Relaxed structures: InAl5As5Sb

One point defect at a time was put into InAl5As5Sb: Al vacancy (site 4 of 5); As vacancy (site 2 of 5); Sb-on-As antisite (site 5 of 5). The perfect cell has 36 atoms. Its lattice was held, and the atoms relaxed.

A neutral Al vacancy (site 4 of 5) in InAl5As5Sb (Cm), 36-atom cell, spin-polarized, relaxed in r2SCAN:
35
Lattice="2.6687 0 -9.4517 -7.6543 6.1712 0.004 7.6543 6.1712 -0.004" pbc="T T T"
As 6.106 4.155 -8.572
As 6.106 8.188 -8.572
As -1.576 6.171 -8.525
As 2.351 2.053 -8.087
As 2.351 10.289 -8.087
As 2.368 6.171 -7.971
In -3.908 6.171 -7.306
In 3.825 4.143 -7.223
In 3.825 8.2 -7.223
Al 0.223 1.995 -6.796
Al 0.201 6.171 -6.796
Al 0.223 10.348 -6.796
As 0.047 4.089 -5.41
As 0.047 8.253 -5.41
As 7.715 6.171 -5.338
As -3.484 6.171 -4.741
As 4.18 4.165 -4.596
As 4.18 8.178 -4.596
Al -2.2 4.095 -4.299
Al -2.2 8.247 -4.299
Al 1.876 4.072 -3.656
Al -5.746 6.171 -3.701
Al 1.876 8.27 -3.656
Sb 5.611 6.171 -2.369
As 1.669 6.171 -2.264
As 1.718 2.022 -2.22
As 1.718 10.321 -2.22
Sb -1.857 4.116 -1.697
Sb -1.857 8.227 -1.697
Al -0.461 1.96 -1.101
Al -0.461 10.383 -1.101
Al -0.384 6.171 -0.943
Al 3.504 6.171 -0.609
Al -4.191 4.111 -0.452
Al -4.191 8.231 -0.452

A neutral Al vacancy (site 4 of 5) in InAl5As5Sb (Cm), 36-atom cell, spin-polarized, relaxed in PBEsol:
35
Lattice="2.6584 0 -9.4363 -7.6334 6.162 0.0015 7.6334 6.162 -0.0015" pbc="T T T"
As 6.098 4.154 -8.562
As 6.098 8.17 -8.562
As -1.569 6.162 -8.511
As 2.351 2.05 -8.066
As 2.351 10.274 -8.066
As 2.367 6.162 -7.948
In -3.892 6.162 -7.292
In 3.822 4.137 -7.207
In 3.822 8.187 -7.207
Al 0.221 1.973 -6.771
Al 0.197 6.162 -6.776
Al 0.221 10.351 -6.771
As 0.049 4.077 -5.402
As 0.049 8.247 -5.402
As 7.607 6.162 -5.286
As -3.477 6.162 -4.732
As 4.191 4.197 -4.575
As 4.191 8.127 -4.575
Al -2.198 4.08 -4.293
Al -2.198 8.244 -4.293
Al -5.752 6.162 -3.714
Al 1.871 4.066 -3.649
Al 1.871 8.258 -3.649
Sb 5.577 6.162 -2.465
As 1.667 6.162 -2.263
As 1.709 2.014 -2.22
As 1.709 10.31 -2.22
Sb -1.848 4.099 -1.691
Sb -1.848 8.225 -1.691
Al -0.478 1.921 -1.1
Al -0.478 10.403 -1.1
Al -0.383 6.162 -0.935
Al 3.522 6.162 -0.626
Al -4.184 4.104 -0.452
Al -4.184 8.22 -0.452

A neutral As vacancy (site 2 of 5) in InAl5As5Sb (Cm), 36-atom cell, spin-polarized, relaxed in r2SCAN:
35
Lattice="2.6687 0 -9.4517 -7.6543 6.1712 0.004 7.6543 6.1712 -0.004" pbc="T T T"
As -1.601 6.132 -8.496
As 6.053 8.267 -8.5
As 2.523 2.221 -8.037
As 2.523 6.007 -8.037
As 2.233 10.285 -8.006
In 4.57 4.114 -7.805
In -3.97 6.186 -7.311
In 3.684 8.214 -7.315
Al 0.304 2.108 -6.868
Al 0.304 6.12 -6.868
Al 0.152 10.285 -6.687
As 0.051 4.114 -5.41
As 7.685 6.229 -5.385
As 0.031 8.171 -5.381
As 4.188 4.114 -5.001
As -3.537 6.165 -4.735
As 4.117 8.234 -4.739
Al -2.208 4.114 -4.314
Al 5.407 6.15 -4.291
Al -2.247 8.249 -4.287
Al 1.945 4.114 -3.754
Al -5.772 6.163 -3.63
Al 1.882 8.236 -3.634
As 1.677 2.076 -2.258
As 1.677 6.152 -2.258
As 1.667 10.285 -2.206
Sb -1.863 4.114 -1.727
Sb 5.691 6.15 -1.655
Sb -1.963 8.249 -1.651
Al -0.47 2.041 -0.992
Al -0.47 6.187 -0.992
Al -0.49 10.285 -0.996
Al -4.185 4.114 -0.495
Al 3.334 6.206 -0.409
Al -4.32 8.193 -0.405

A neutral As vacancy (site 2 of 5) in InAl5As5Sb (Cm), 36-atom cell, spin-polarized, relaxed in PBEsol:
35
Lattice="2.6584 0 -9.4363 -7.6334 6.162 0.0015 7.6334 6.162 -0.0015" pbc="T T T"
As -1.6 6.125 -8.482
As 6.034 8.253 -8.483
As 2.547 2.244 -8.019
As 2.547 5.972 -8.019
As 2.201 10.27 -7.994
In 4.615 4.108 -7.786
In -3.97 6.171 -7.305
In 3.663 8.207 -7.307
Al 0.311 2.109 -6.861
Al 0.311 6.107 -6.861
Al 0.084 10.27 -6.708
As 0.051 4.108 -5.402
As 7.658 6.223 -5.38
As 0.024 8.155 -5.379
As 4.185 4.108 -5.006
As -3.535 6.154 -4.734
As 4.099 8.224 -4.735
Al -2.205 4.108 -4.313
Al 5.391 6.148 -4.28
Al -2.243 8.23 -4.278
Al 1.943 4.108 -3.75
Al -5.763 6.151 -3.627
Al 1.87 8.227 -3.629
As 1.68 2.077 -2.255
As 1.679 6.139 -2.255
As 1.662 10.27 -2.206
Sb -1.856 4.108 -1.729
Sb 5.661 6.143 -1.64
Sb -1.973 8.235 -1.639
Al -0.464 2.038 -0.989
Al -0.464 6.178 -0.989
Al -0.49 10.27 -1
Al -4.172 4.108 -0.499
Al 3.313 6.161 -0.375
Al -4.32 8.217 -0.374

A neutral Sb-on-As antisite (site 5 of 5) in InAl5As5Sb (Cm), 36-atom cell, relaxed in r2SCAN:
36
Lattice="2.6687 0 -9.4517 -7.6543 6.1712 0.004 7.6543 6.1712 -0.004" pbc="T T T"
As 6.092 4.114 -8.591
As -1.589 6.175 -8.556
As 6.065 8.225 -8.56
As 2.339 2.046 -8.043
As 2.339 6.182 -8.043
As 2.348 10.285 -8.045
In 3.752 4.114 -7.437
In -3.902 6.171 -7.319
In 3.752 8.229 -7.323
Al 0.204 2.069 -6.843
Al 0.204 6.16 -6.843
Al 0.201 10.285 -6.841
As 0.005 4.114 -5.411
As 7.752 6.187 -5.427
As 0.097 8.212 -5.423
Sb 4.135 4.114 -4.741
As -3.521 6.147 -4.745
As 4.133 8.252 -4.749
Al -2.223 4.114 -4.303
Al 5.541 6.286 -4.303
Al -2.113 8.113 -4.299
Al 1.749 4.114 -3.598
Al -5.76 6.178 -3.645
Al 1.894 8.221 -3.649
As 1.7 2.043 -2.214
As 1.7 6.185 -2.214
As 1.731 10.285 -2.242
Sb -1.836 4.114 -1.717
Sb 5.823 6.177 -1.722
Sb -1.831 8.223 -1.718
Al -0.438 2.047 -1.003
Al -0.438 6.181 -1.003
Al -0.418 10.285 -1.03
Al -4.163 4.114 -0.485
Al 3.495 6.175 -0.505
Al -4.159 8.225 -0.501

A neutral Sb-on-As antisite (site 5 of 5) in InAl5As5Sb (Cm), 36-atom cell, relaxed in PBEsol:
36
Lattice="2.6584 0 -9.4363 -7.6334 6.162 0.0015 7.6334 6.162 -0.0015" pbc="T T T"
As 6.07 4.108 -8.575
As -1.59 6.166 -8.543
As 6.043 8.212 -8.544
As 2.335 2.043 -8.026
As 2.335 6.172 -8.026
As 2.341 10.27 -8.032
In 3.74 4.108 -7.415
In -3.895 6.16 -7.306
In 3.738 8.218 -7.308
Al 0.199 2.066 -6.832
Al 0.199 6.15 -6.832
Al 0.195 10.27 -6.83
As 0.004 4.108 -5.405
As 7.734 6.177 -5.419
As 0.101 8.201 -5.418
Sb 4.122 4.108 -4.725
As -3.515 6.139 -4.74
As 4.119 8.239 -4.741
Al -2.219 4.108 -4.3
Al 5.528 6.277 -4.299
Al -2.106 8.101 -4.298
Al 1.736 4.108 -3.59
Al -5.749 6.17 -3.642
Al 1.884 8.208 -3.643
As 1.696 2.04 -2.214
As 1.696 6.176 -2.214
As 1.73 10.27 -2.243
Sb -1.83 4.108 -1.717
Sb 5.806 6.167 -1.72
Sb -1.828 8.211 -1.718
Al -0.436 2.043 -1
Al -0.436 6.173 -1
Al -0.415 10.27 -1.03
Al -4.152 4.108 -0.485
Al 3.483 6.165 -0.503
Al -4.15 8.212 -0.501
